Computed properties of Ca2Ni3 (P-3m1)

Ca2Ni3 was built from Sr2Ni3 (P-3m1) by replacing Sr by Ca.

Our DFT code relaxed the cell in PBEsol, with our DFT code's soft PAW datasets, plane waves to 420 eV, Gaussian smearing of 0.1 eV. A copy was also relaxed with the hybrid HSE06 (our DFT code) and the machine-learned potential SevenNet-l3i5.

Computing times, on virtual CPUs of a shared Intel Xeon server
Method | k-points | One run
PBEsol (our DFT code) | 10×10×4 | 36 s on 1 CPU
r2SCAN (VASP) | 10×10×4 | not given
MS-B86bl (VASP) | 10×10×4 | not given
HSE06 (our DFT code) | 10×10×4 | 92 s on 6 CPUs
SevenNet-l3i5 | n/a | under 1 s on 1 CPU
One run is the wall time to compute the 5-atom cell from scratch, at fixed geometry with those k-points, plus any analysis of its bands, orbitals and charges, which differs between methods.

The properties listed below are for a state with no moment on Ni. HSE06 tends to make a metal's bands too wide and its moments too large, so a GGA is often nearer to measurement. The density of states is a broadened average over interpolated bands, and can be 20% or more from the value at the Fermi level itself.

data_Ca2Ni3
_symmetry_space_group_name_H-M 'P-3m1'
_symmetry_Int_Tables_number 164
_cell_length_a 3.978
_cell_length_b 3.978
_cell_length_c 7.916
_cell_angle_alpha 90
_cell_angle_beta 90
_cell_angle_gamma 120
loop_
_atom_site_label
_atom_site_fract_x
_atom_site_fract_y
_atom_site_fract_z
Ni1 0 0 0
Ni2 0.6667 0.3333 0.0493
Ca1 0.3333 0.6667 0.2821

Property | Method and value
Formation energy (eV/atom) | PBEsol gives −0.116, HSE06 gives −0.032, SevenNet-l3i5 gives −0.146
Volume per atom (Å³) | PBEsol gives 21.69, HSE06 gives 22.36, SevenNet-l3i5 gives 22.66
Bulk modulus (GPa) | PBEsol gives 43, HSE06 gives 41, SevenNet-l3i5 gives 49
Density of states at E_F (states/eV per atom) | PBEsol gives 0.85, HSE06 gives 0.51
Shear modulus (GPa) | PBEsol gives 23, HSE06 gives 21, SevenNet-l3i5 gives 21
Highest phonon at Γ (cm⁻¹) | PBEsol gives 296, HSE06 gives 283, SevenNet-l3i5 gives 262

It has no band gap in PBEsol, and the states at the Fermi level are mainly Ni d. It has none in HSE06 either.

At 0 K, PBEsol finds no imaginary vibration at the zone centre.